Relaxed structures: W3Re

Films of W3Re with (0001) faces were cut to different thicknesses. Each has the bulk's composition, and bare surfaces. Indices refer to the conventional cell of the ordered crystal (R-3m). On the cubic axes of the simpler crystal in which W and Re aren't told apart, (0001) is of the type {111}. The in-plane lattice was held at the bulk's, and all atoms relaxed.

W3Re (R-3m), relaxed in PBEsol (VASP):
{"group": "R-3m", "cell": {"a": 8.864, "c": 2.723}, "sites": [["Re", "3a", 0, 0, 0], ["W", "9e", 0, 0.5, 0]]}

The (0001) surface of W3Re (R-3m), 3.6 Å film, relaxed in PBEsol (VASP):
16
Lattice="8.8642 0 0 -4.4321 7.6766 0 0 0 15.7218" pbc="T T F"
Re 4.432 2.559 6.666
W 0 2.859 6.74
W -1.956 6.247 6.74
W 1.956 6.247 6.74
W 2.291 1.322 7.363
W 6.574 1.322 7.363
W 4.432 5.032 7.363
Re 0 5.118 7.84
Re 0 0 7.882
W 4.432 0.086 8.359
W 2.291 3.795 8.359
W 6.574 3.795 8.359
W 0 2.259 8.982
W -2.476 6.547 8.982
W 2.476 6.547 8.982
Re 4.432 2.559 9.056

The (0001) surface of W3Re (R-3m), 4.5 Å film, relaxed in PBEsol (VASP):
20
Lattice="8.8642 0 0 -4.4321 7.6766 0 0 0 16.629" pbc="T T F"
W 0 2.649 6.749
W -2.138 6.352 6.749
W 2.138 6.352 6.749
Re 4.432 2.559 6.784
W 2.209 1.275 7.428
W 6.655 1.275 7.428
Re 0 5.118 7.439
W 4.432 5.126 7.428
Re 0 0 8.315
W 4.432 0 8.315
W -2.216 3.838 8.315
W 2.216 3.838 8.315
W 0 2.551 9.201
Re 4.432 2.559 9.19
W -2.223 6.401 9.201
W 2.223 6.401 9.201
Re 0 5.118 9.845
W 2.294 1.325 9.88
W 6.57 1.325 9.88
W 4.432 5.028 9.88

The (0001) surface of W3Re (R-3m), 5.4 Å film, relaxed in PBEsol (VASP):
24
Lattice="8.8642 0 0 -4.4321 7.6766 0 0 0 17.5363" pbc="T T F"
W 0 2.641 6.822
W -2.145 6.356 6.822
W 2.145 6.356 6.822
Re 4.432 2.559 6.92
W 2.194 1.267 7.501
W 6.67 1.267 7.501
Re 0 5.118 7.502
W 4.432 5.143 7.501
Re 0 0 8.071
W 4.432 0.016 8.124
W 2.23 3.83 8.124
W 6.634 3.83 8.124
W 0 2.543 9.412
W -2.23 6.405 9.412
W 2.23 6.405 9.412
Re 4.432 2.559 9.465
W 2.238 1.292 10.036
W 6.626 1.292 10.036
Re 0 5.118 10.034
W 4.432 5.092 10.036
Re 0 0 10.616
W -2.145 3.879 10.715
W 2.145 3.879 10.715
W 0 7.595 10.715
